Monoclinic Sn3SiGe2O12 from first principles

This crystal was built from SnSiO4 (P2; itself made from SiO2 by substitution) by replacing 66.7% of the Si by Ge in an ordered pattern.

The geometry is from PBE (VASP, 520 eV cutoff) under symmetry constraints. Single-point runs followed with the hybrid HSE06@PBE (GPAW). Values from the machine-learned potential MACE-MPA-0 follow a separate relaxation.

Computing times, on virtual CPUs of a shared server
Method | k-points | One run
PBE (VASP) | 4×4×3 | not given
r2SCAN+D3(BJ) (VASP) | 4×4×3 | not given
HSE06@PBE (GPAW) | 2×3×1 | 2.9 min on 4 CPUs
MACE-MPA-0 | n/a | under 1 s on 1 CPU
One run is the wall time to compute the 18-atom cell from scratch, at fixed geometry with those k-points, plus any analysis of its bands, orbitals and charges, which differs between methods.

The crystal is monoclinic (P2). Its primitive cell in extended XYZ format, in Å:
18
Lattice="5.9786 0 -0.08 0 5.1994 0 -0.1285 0 9.4231" pbc="T T T"
O 0.156 0.686 7.761
O 4.327 0.795 5.431
O 2.098 3.715 6.029
O 3.283 1.359 8.121
O 1.555 3.286 9.045
O 5.074 3.161 6.75
O 0.776 3.161 2.593
O 4.295 3.286 0.298
O 2.567 1.359 1.222
O 3.752 3.715 3.314
O 1.523 0.795 3.912
O 5.694 0.686 1.582
Ge 4.675 1.463 7.015
Ge 1.175 1.463 2.328
Si 2.989 2.344 -0.04
Sn 0.758 4.038 7.417
Sn 5.093 4.038 1.926
Sn 2.925 4.845 4.672

Property | PBE | HSE06@PBE | MACE-MPA-0
Band gap (eV) | 2.38 | 4.11 | n/a
Formation energy (eV/atom) | −1.657 | n/a | −1.832
Volume per atom (Å³) | 16.27 | n/a | 16.41
Bulk modulus (GPa) | n/a | n/a | 23

In PBE the gap is direct; the valence edge is mainly O p; the conduction edge is mainly O p, Sn s and O s. The force field rigid-ion Morse disagrees on the volume per atom, giving 18.53 Å³.

At 0 K, MACE-MPA-0 finds no imaginary vibration in a supercell of 72 atoms. Its PBE energy of mixing from SnSiO4 and SnGeO4 in the P2 structure is +6 meV/atom.